TiNb2N3 (P63mc)

The starting structure is that of NbN (P6_3mc), with 1/3 of the Nb replaced by Ti in one ordered arrangement.

Structure relaxed by r2SCAN in our DFT code. Also run on that structure: the hybrid HSE06 (our DFT code) and the hybrid HSE12+SOC (our DFT code). Relaxed separately: PBEsol (our DFT code).

Computing times, on virtual CPUs of a shared AMD EPYC server
Method | k-points | One run
r2SCAN (our DFT code) | 11×11×2 | 59 s on 1 CPU
r2SCAN (GPAW) | 11×11×2 | not given
PBEsol (our DFT code) | 11×11×2 | 33 s on 1 CPU
TM (VASP) | 11×11×2 | not given
rSCAN (VASP) | 11×11×2 | not given
HSE06 (our DFT code) | 10×10×2 | 79 s on 4 CPUs
HSE12+SOC (our DFT code) | 10×10×2 | 3.6 min on 16 CPUs
PBEsol+DMFT (w2dynamics) | 12×12×2 | not given
One run is the wall time to compute the 12-atom cell from scratch, at fixed geometry with those k-points, plus any analysis of its bands, orbitals and charges, which differs between methods. DMFT's k-points and times are for primitive cells, which can have fewer atoms, and one run covers its bands and all the iterations of its loop.

HSE06 tends to make a metal's bands too wide and its moments too large, so a GGA is often nearer to measurement. HSE12+SOC tends to make a metal's bands too wide and its moments too large, so a GGA is often nearer to measurement. HSE12 is a refit of the screened hybrid HSE06, with more exact exchange. The density of states is a broadened average over interpolated bands, and can be 20% or more from the value at the Fermi level itself.

{"space_group": "P63mc (No. 186)", "abc_angstrom": [3.179, 3.179, 17.47], "angles": [90, 90, 120], "sites": [["N", "2b", 0.3333, 0.6667, 0.1307], ["N", "2b", 0.6667, 0.3333, 0.2809], ["N", "2b", 0.3333, 0.6667, 0.4511], ["Ti", "2b", 0.6667, 0.3333, 0.1691], ["Nb", "2b", 0.3333, 0.6667, 0.0134], ["Nb", "2b", 0.3333, 0.6667, 0.3399]]}

Property | Method and value
Formation energy (eV/atom) | r2SCAN gives −1.111, PBEsol gives −1.068
Volume per atom (Å³) | r2SCAN gives 12.74, PBEsol gives 12.49
Bulk modulus (GPa) | PBEsol gives 227
Density of states within 0.4 eV of E_F (states/eV per atom) | r2SCAN gives 0.57, HSE06 gives 0.46, PBEsol gives 0.58, HSE12+SOC gives 0.42
Shear modulus (GPa) | PBEsol gives 34
Debye temperature from elasticity (K) | PBEsol gives 342
Highest phonon at Γ (cm⁻¹) | PBEsol gives 613

It has no band gap in r2SCAN, and the states at the Fermi level are mainly Nb d and Ti d. It has none in HSE06 or HSE12+SOC either. Dynamical mean-field theory (PBEsol+DMFT in w2dynamics; U = 3.1 eV and J = 0.48 eV on Nb d; U = 4.6 eV and J = 0.57 eV on Ti d; a static U of 6 eV on N p) describes the paramagnet at 600 K. Such results depend on U and J, and some true Mott insulators stay metals. The paramagnet is a Fermi liquid. It has a mass enhancement of 1.1 and no large unscreened d moment.

At 0 K, PBEsol finds an imaginary vibration in a supercell of 600 atoms, which may only come from too few k-points.